Relaxed structures: LiMgN

Biaxial strain was applied to LiMgN in the (100) plane. Positive strain is tensile. The atoms and the rest of the lattice relaxed, so that the only stress is the imposed one.

LiMgN (Pnma), -1.5% biaxial strain in the (100) plane, relaxed in PBEsol (VASP):
{"group": "Pnma", "cell": {"a": 7.209, "b": 3.428, "c": 4.915}, "sites": [["Li", "4c", 0.0948, 0.25, 0.5308], ["Mg", "4c", 0.1443, 0.25, 0.0226], ["N", "4c", 0.1187, 0.75, 0.7672]]}

LiMgN (Pnma), -3% biaxial strain in the (100) plane, relaxed in PBEsol (VASP):
{"group": "Pnma", "cell": {"a": 7.27, "b": 3.376, "c": 4.84}, "sites": [["Li", "4c", 0.0936, 0.25, 0.5321], ["Mg", "4c", 0.1445, 0.25, 0.0244], ["N", "4c", 0.1179, 0.75, 0.7654]]}

LiMgN (Pnma), -4.5% biaxial strain in the (100) plane, relaxed in PBEsol (VASP):
{"group": "Pnma", "cell": {"a": 7.335, "b": 3.323, "c": 4.765}, "sites": [["Li", "4c", 0.0925, 0.25, 0.5331], ["Mg", "4c", 0.1447, 0.25, 0.0265], ["N", "4c", 0.1171, 0.75, 0.7638]]}

LiMgN (Pnma), -4.5% biaxial strain in the (100) plane, other dimensions held, relaxed in PBEsol (VASP):
{"group": "Pnma", "cell": {"a": 7.151, "b": 3.323, "c": 4.765}, "sites": [["Li", "4c", 0.0943, 0.25, 0.5289], ["Mg", "4c", 0.1445, 0.25, 0.0233], ["N", "4c", 0.1175, 0.75, 0.7639]]}
